Crystal record: MnAlTe (F-43m)

This crystal was modelled from MnRhTe (F-43m) by replacing Rh by Al.

Our DFT code relaxed the cell in PBEsol, with our DFT code's soft PAW datasets, plane waves to 420 eV, Gaussian smearing of 0.1 eV. That geometry also served for LDA+SOC (VASP). A copy was also relaxed with the hybrid HSE06 (our DFT code).

Computing times, on virtual CPUs of a shared AMD EPYC server
Method | k-points | One run
PBEsol (our DFT code) | 11×11×11 | 34 s on 1 CPU
LDA+SOC (VASP) | 11×11×11 | not given
r2SCAN (our DFT code) | 11×11×11 | 29 s on 1 CPU
TM (VASP) | 11×11×11 | not given
HSE06 (our DFT code) | 9×9×9 | 79 s on 8 CPUs
RPA@PBEsol (VASP) | n/a | not given
PBEsol+DMFT (w2dynamics) | 16×16×16 | not given
One run is the wall time to compute the 3-atom cell from scratch, at fixed geometry with those k-points, plus any analysis of its bands, orbitals and charges, which differs between methods. The RPA's time for a cell covers about twenty starts of its program, on the primitive cell and several k-meshes, which count as one run. DMFT's k-points and times are for primitive cells, which can have fewer atoms, and one run covers its bands and all the iterations of its loop.

A machine-learned potential finds that this structure, once disturbed, distorts and gains at least 447 meV per atom. PBEsol: This metal's shear constants change too much with the k-mesh or smearing to give. The formation energy's elemental references include antiferromagnetic fcc Mn. The Fermi velocity is from interpolated bands, which at times puts it 10 to 20% too low. HSE06 tends to make a metal's bands too wide and its moments too large, so a GGA is often nearer to measurement. The density of states is a broadened average over interpolated bands, and can be 20% or more from the value at the Fermi level itself. Bulk MnAlTe was computed with parallel spins. At its relaxed geometry under PBEsol, the lower of two antiparallel starts ends about 25 meV per magnetic atom lower, so the moment, gap and stability given are not the ground state's.

The crystal is cubic (F-43m). Its primitive cell in extended XYZ format, in Å:
3
Lattice="0 3.2024 3.2024 3.2024 0 3.2024 3.2024 3.2024 0" pbc="T T T"
Mn 0 0 0
Al 4.804 4.804 4.804
Te 3.202 3.202 3.202

Property | PBEsol | HSE06 | LDA+SOC
Formation energy (eV/atom) | 0.574 | 0.333 | n/a
Spin moment per atom (μB) | 1.24 | 1.44 | 1.19
Volume per atom (Å³) | 21.89 | 25.14 | n/a
Density of states at E_F (states/eV per atom) | 1.00 | 0.66 | 1.11
Highest phonon at Γ (cm⁻¹) | 179 | 77 | n/a
Mean Fermi velocity (10⁵ m/s) | 3.2 | n/a | n/a

It has no band gap in PBEsol. It has none in HSE06 either. Dynamical mean-field theory (PBEsol+DMFT in w2dynamics; U = 6 eV and J = 0.76 eV on Mn d; a static U of 2 eV on Te p) describes the paramagnet at 600 K. Such results depend on U and J, and some true Mott insulators stay metals. The paramagnet is a bad metal with frozen moments, and no quasiparticles at the Fermi level. It has unscreened d moments of up to 3.6 μB.

At 0 K, PBEsol finds it unstable in this magnetic order, though PBEsol in the program GPAW finds no imaginary vibration at the zone centre. In PBEsol it is unstable against its elements. The RPA's numerical error is about 5 meV per atom in a crystal with a clear gap and 15 in one without (40 in a magnetic metal), or at times three times that, so it doesn't resolve smaller differences. Its formation energies count from magnetic elements whose own energies can be 0.1 to 0.2 eV per atom off. In RPA@PBEsol (VASP), at the PBEsol geometry and so with some strain energy, this crystal's formation energy from the elements is 0.411 eV/atom.